Relaxed structures: NiPtGeSi

In NiPtGeSi, every Pt atom was replaced by Ti, Co or Pd. Each began in the structure of NiPtGeSi, and the atoms and the lattice relaxed within its symmetry.

NiPtGeSi (Pmn21), relaxed in PBEsol (VASP):
{"group": "Pmn2_1", "cell": {"a": 3.555, "b": 5.422, "c": 5.856}, "sites": [["Ge", "2a", 0, 0.9249, 0.4075], ["Ni", "2a", 0, 0.2594, 0.6902], ["Pt", "2a", 0, 0.7435, 0.8131], ["Si", "2a", 0, 0.4342, 0.0892]]}

NiPtGeSi (Pmn21), relaxed in r2SCAN (VASP):
{"group": "Pmn2_1", "cell": {"a": 3.556, "b": 5.45, "c": 5.905}, "sites": [["Ge", "2a", 0, 0.9274, 0.4099], ["Ni", "2a", 0, 0.2562, 0.6929], ["Pt", "2a", 0, 0.7401, 0.8109], ["Si", "2a", 0, 0.434, 0.0863]]}

NiPtGeSi (Pmn21), relaxed in revPBE (SIESTA):
{"group": "Pmn2_1", "cell": {"a": 3.602, "b": 5.546, "c": 5.986}, "sites": [["Ge", "2a", 0, 0.9273, 0.4087], ["Ni", "2a", 0, 0.2603, 0.6899], ["Pt", "2a", 0, 0.7384, 0.8121], ["Si", "2a", 0, 0.4356, 0.0893]]}

TiNiGeSi (Pmn21), relaxed in PBEsol (VASP):
{"group": "Pmn2_1", "cell": {"a": 3.838, "b": 5.561, "c": 5.033}, "sites": [["Ge", "2a", 0, 0.7979, 0.3514], ["Ni", "2a", 0, 0.3979, 0.6429], ["Si", "2a", 0, 0.3652, 0.148], ["Ti", "2a", 0, 0.8905, 0.8577]]}

TiNiGeSi (Pmn21), relaxed in revPBE (SIESTA):
{"group": "Pmn2_1", "cell": {"a": 3.899, "b": 5.709, "c": 5.13}, "sites": [["Ge", "2a", 0, 0.8005, 0.3492], ["Ni", "2a", 0, 0.4011, 0.645], ["Si", "2a", 0, 0.3667, 0.1507], ["Ti", "2a", 0, 0.8877, 0.855]]}

CoNiGeSi (Pmn21), relaxed in PBEsol (VASP):
{"group": "Pmn2_1", "cell": {"a": 3.206, "b": 5.27, "c": 5.79}, "sites": [["Co", "2a", 0, 0.745, 0.8063], ["Ge", "2a", 0, 0.941, 0.4254], ["Ni", "2a", 0, 0.2667, 0.6908], ["Si", "2a", 0, 0.4354, 0.0775]]}

CoNiGeSi (Pmn21), relaxed in revPBE (SIESTA):
{"group": "Pmn2_1", "cell": {"a": 3.222, "b": 5.432, "c": 5.909}, "sites": [["Co", "2a", 0, 0.7406, 0.8066], ["Ge", "2a", 0, 0.9416, 0.4274], ["Ni", "2a", 0, 0.2692, 0.6902], ["Si", "2a", 0, 0.4348, 0.0757]]}

NiPdGeSi (Pmn21), relaxed in PBEsol (VASP):
{"group": "Pmn2_1", "cell": {"a": 3.449, "b": 5.453, "c": 5.914}, "sites": [["Ge", "2a", 0, 0.9226, 0.4139], ["Ni", "2a", 0, 0.2646, 0.6904], ["Pd", "2a", 0, 0.749, 0.8135], ["Si", "2a", 0, 0.4378, 0.0822]]}

NiPdGeSi (Pmn21), relaxed in revPBE (SIESTA):
{"group": "Pmn2_1", "cell": {"a": 3.471, "b": 5.604, "c": 6.084}, "sites": [["Ge", "2a", 0, 0.9243, 0.4169], ["Ni", "2a", 0, 0.2671, 0.6908], ["Pd", "2a", 0, 0.7454, 0.8124], ["Si", "2a", 0, 0.4392, 0.0799]]}

CoNiGeSi (Pmn21), held on the lattice of NiPtGeSi, relaxed in PBEsol (VASP):
{"group": "Pmn2_1", "cell": {"a": 3.554, "b": 5.423, "c": 5.856}, "sites": [["Co", "2a", 0, 0.7407, 0.8], ["Ge", "2a", 0, 0.9461, 0.4165], ["Ni", "2a", 0, 0.2652, 0.6966], ["Si", "2a", 0, 0.4406, 0.0868]]}

CoNiGeSi (Pmn21), held on the lattice of NiPtGeSi, relaxed in revPBE (SIESTA):
{"group": "Pmn2_1", "cell": {"a": 3.602, "b": 5.546, "c": 5.987}, "sites": [["Co", "2a", 0, 0.7363, 0.7998], ["Ge", "2a", 0, 0.9469, 0.4177], ["Ni", "2a", 0, 0.2682, 0.6957], ["Si", "2a", 0, 0.4414, 0.0868]]}
